Orthorhombic Fe2CoNi from first principles

The starting structure is that of NiFe (P4/mmm), with 1/2 of the Ni replaced by Co in one ordered arrangement.

The DFT code relaxed the cell in PBE, with the DFT code's soft PAW datasets, plane waves to 420 eV, Gaussian smearing of 0.1 eV. A copy was also relaxed with the machine-learned potential MACE-MPA-0 and r2SCAN.

Computing times, on virtual CPUs of a shared Intel Xeon (Granite Rapids) server
Method | k-points | One run
PBE | 5×10×10 | 99 s on 16 CPUs
r2SCAN | 5×10×10 | 1.7 min on 16 CPUs
MACE-MPA-0 | n/a | under 1 s on 1 CPU
One run is the wall time to compute the 12-atom cell from scratch, at fixed geometry with those k-points, plus any analysis of its bands, orbitals and charges, which differs between methods.

The density of states is a broadened average over interpolated bands, and can be 20% or more from the value at the Fermi level itself. The spins were started parallel, and another order may lie lower.

Formation energy (eV/atom): PBE gives −0.008, MACE-MPA-0 gives 0.002, r2SCAN gives −0.099
Spin moment per atom (μB): PBE gives 1.89, r2SCAN gives 2.14
Volume per atom (Å³): PBE gives 11.41, MACE-MPA-0 gives 11.47, r2SCAN gives 11.43
Bulk modulus (GPa): MACE-MPA-0 gives 150
Density of states within 0.4 eV of E_F (states/eV per atom): PBE gives 0.98, r2SCAN gives 0.77

It has no band gap in PBE, and the states at the Fermi level are mainly Fe d and Co d. The force field EAM has no result, as it relaxes the parent to another structure.

At 0 K, MACE-MPA-0 finds no imaginary vibration in a supercell of 48 atoms.

data_Fe2CoNi
_symmetry_space_group_name_H-M 'Amm2'
_symmetry_Int_Tables_number 38
_cell_length_a 6.7
_cell_length_b 3.694
_cell_length_c 11.064
_cell_angle_alpha 90
_cell_angle_beta 90
_cell_angle_gamma 90
loop_
_atom_site_label
_atom_site_fract_x
_atom_site_fract_y
_atom_site_fract_z
Fe1 0.2498 0 0.9997
Fe2 0.2464 0 0.333
Fe3 0.2485 0 0.6672
Co1 0 0 0.836
Co2 0.5 0 0.1674
Co3 0 0 0.1633
Ni1 0.5 0 0.8352
Ni2 0.5 0 0.4978
Ni3 0 0 0.5003